Relaxed structures: HfS3

Shear strain was applied to HfS3 between [100] and [010]. The strain is the decrease of the right angle between them, in hundredths of a radian. Only the atoms relaxed in the strained cells.

HfS3 (P21/m), +1.8% shear strain between [100] and [010], relaxed in HSE06+D3 (VASP):
{"group": "P-1", "cell": {"a": 3.578, "b": 5.079, "c": 9.126, "alpha": 83.13, "beta": 89.88, "gamma": 88.97}, "sites": [["Hf", "2i", 0.2499, 0.2177, 0.6514], ["S", "2i", 0.2447, 0.0224, 0.1791], ["S", "2i", 0.25, 0.7387, 0.5521], ["S", "2i", 0.2553, 0.6179, 0.1777]]}

HfS3 (P21/m), +1.8% shear strain between [100] and [010], relaxed in rVV10 (our DFT code):
{"group": "P-1", "cell": {"a": 3.64, "b": 5.15, "c": 9.037, "alpha": 83.01, "beta": 89.87, "gamma": 88.97}, "sites": [["Hf", "2i", 0.2499, 0.2169, 0.6561], ["S", "2i", 0.2446, 0.028, 0.1709], ["S", "2i", 0.2501, 0.7384, 0.5532], ["S", "2i", 0.2556, 0.6187, 0.1671]]}

HfS3 (P21/m), +1.8% shear strain between [100] and [010], relaxed in r2SCAN+D3(BJ) (our DFT code):
{"group": "P-1", "cell": {"a": 3.595, "b": 5.096, "c": 8.976, "alpha": 82.67, "beta": 89.87, "gamma": 88.97}, "sites": [["Hf", "2i", 0.2499, 0.2157, 0.6549], ["S", "2i", 0.2446, 0.0293, 0.1724], ["S", "2i", 0.2501, 0.7379, 0.5532], ["S", "2i", 0.2555, 0.6224, 0.1696]]}

HfS3 (P21/m), +1.8% shear strain between [100] and [010], relaxed in LDA (VASP):
{"group": "P-1", "cell": {"a": 3.539, "b": 4.974, "c": 8.791, "alpha": 82.76, "beta": 89.87, "gamma": 88.97}, "sites": [["Hf", "2i", 0.2499, 0.2149, 0.657], ["S", "2i", 0.2436, 0.0354, 0.169], ["S", "2i", 0.2501, 0.7377, 0.5547], ["S", "2i", 0.2566, 0.6169, 0.1665]]}

HfS3 (P21/m), +1.8% shear strain between [100] and [010], relaxed in r2SCAN+rVV10 (VASP):
{"group": "P-1", "cell": {"a": 3.589, "b": 5.097, "c": 8.965, "alpha": 82.6, "beta": 89.87, "gamma": 88.97}, "sites": [["Hf", "2i", 0.2499, 0.2151, 0.6547], ["S", "2i", 0.2448, 0.0294, 0.1723], ["S", "2i", 0.2501, 0.7377, 0.5533], ["S", "2i", 0.2553, 0.6234, 0.1698]]}

HfS3 (P21/m), +3.6% shear strain between [100] and [010], relaxed in HSE06+D3 (VASP):
{"group": "P-1", "cell": {"a": 3.578, "b": 5.08, "c": 9.126, "alpha": 83.13, "beta": 89.75, "gamma": 87.94}, "sites": [["Hf", "2i", 0.2499, 0.2176, 0.6515], ["S", "2i", 0.2395, 0.0224, 0.179], ["S", "2i", 0.2501, 0.7387, 0.552], ["S", "2i", 0.2606, 0.6178, 0.1777]]}

HfS3 (P21/m), +3.6% shear strain between [100] and [010], relaxed in rVV10 (our DFT code):
{"group": "P-1", "cell": {"a": 3.64, "b": 5.151, "c": 9.037, "alpha": 83.01, "beta": 89.75, "gamma": 87.94}, "sites": [["Hf", "2i", 0.2497, 0.2169, 0.6561], ["S", "2i", 0.2393, 0.0281, 0.1708], ["S", "2i", 0.2502, 0.7384, 0.5531], ["S", "2i", 0.2611, 0.6186, 0.1671]]}

HfS3 (P21/m), +3.6% shear strain between [100] and [010], relaxed in r2SCAN+D3(BJ) (our DFT code):
{"group": "P-1", "cell": {"a": 3.595, "b": 5.097, "c": 8.976, "alpha": 82.67, "beta": 89.74, "gamma": 87.94}, "sites": [["Hf", "2i", 0.2498, 0.2155, 0.6549], ["S", "2i", 0.2394, 0.0294, 0.1723], ["S", "2i", 0.2501, 0.7379, 0.5532], ["S", "2i", 0.2609, 0.6224, 0.1696]]}

HfS3 (P21/m), +3.6% shear strain between [100] and [010], relaxed in LDA (VASP):
{"group": "P-1", "cell": {"a": 3.539, "b": 4.974, "c": 8.791, "alpha": 82.76, "beta": 89.75, "gamma": 87.94}, "sites": [["Hf", "2i", 0.2498, 0.2151, 0.6571], ["S", "2i", 0.2377, 0.0354, 0.1689], ["S", "2i", 0.2502, 0.7377, 0.5547], ["S", "2i", 0.2625, 0.6166, 0.1665]]}

HfS3 (P21/m), +3.6% shear strain between [100] and [010], relaxed in r2SCAN+rVV10 (VASP):
{"group": "P-1", "cell": {"a": 3.59, "b": 5.097, "c": 8.965, "alpha": 82.6, "beta": 89.74, "gamma": 87.94}, "sites": [["Hf", "2i", 0.2498, 0.2151, 0.6548], ["S", "2i", 0.2396, 0.0295, 0.1722], ["S", "2i", 0.2502, 0.7377, 0.5533], ["S", "2i", 0.2607, 0.6233, 0.1698]]}

HfS3 (P21/m), +5.4% shear strain between [100] and [010], relaxed in HSE06+D3 (VASP):
{"group": "P-1", "cell": {"a": 3.579, "b": 5.081, "c": 9.126, "alpha": 83.13, "beta": 89.63, "gamma": 86.91}, "sites": [["Hf", "2i", 0.2499, 0.2176, 0.6515], ["S", "2i", 0.2344, 0.0225, 0.1789], ["S", "2i", 0.2501, 0.7388, 0.552], ["S", "2i", 0.2657, 0.6176, 0.1777]]}

HfS3 (P21/m), +5.4% shear strain between [100] and [010], relaxed in rVV10 (our DFT code):
{"group": "P-1", "cell": {"a": 3.641, "b": 5.152, "c": 9.037, "alpha": 83.01, "beta": 89.62, "gamma": 86.91}, "sites": [["Hf", "2i", 0.2496, 0.2168, 0.6562], ["S", "2i", 0.2344, 0.0282, 0.1707], ["S", "2i", 0.2503, 0.7384, 0.553], ["S", "2i", 0.2663, 0.6185, 0.1671]]}

HfS3 (P21/m), +5.4% shear strain between [100] and [010], relaxed in r2SCAN+D3(BJ) (our DFT code):
{"group": "P-1", "cell": {"a": 3.596, "b": 5.098, "c": 8.976, "alpha": 82.67, "beta": 89.62, "gamma": 86.91}, "sites": [["Hf", "2i", 0.2497, 0.2154, 0.6549], ["S", "2i", 0.2344, 0.0296, 0.1722], ["S", "2i", 0.2502, 0.7379, 0.5531], ["S", "2i", 0.266, 0.6223, 0.1696]]}

HfS3 (P21/m), +5.4% shear strain between [100] and [010], relaxed in LDA (VASP):
{"group": "P-1", "cell": {"a": 3.54, "b": 4.975, "c": 8.791, "alpha": 82.75, "beta": 89.62, "gamma": 86.91}, "sites": [["Hf", "2i", 0.2497, 0.215, 0.6571], ["S", "2i", 0.2321, 0.0354, 0.1687], ["S", "2i", 0.2503, 0.7377, 0.5546], ["S", "2i", 0.2682, 0.6165, 0.1665]]}

HfS3 (P21/m), +5.4% shear strain between [100] and [010], relaxed in r2SCAN+rVV10 (VASP):
{"group": "P-1", "cell": {"a": 3.59, "b": 5.098, "c": 8.965, "alpha": 82.6, "beta": 89.61, "gamma": 86.91}, "sites": [["Hf", "2i", 0.2497, 0.215, 0.6548], ["S", "2i", 0.2344, 0.0296, 0.1721], ["S", "2i", 0.2503, 0.7378, 0.5532], ["S", "2i", 0.266, 0.6232, 0.1698]]}
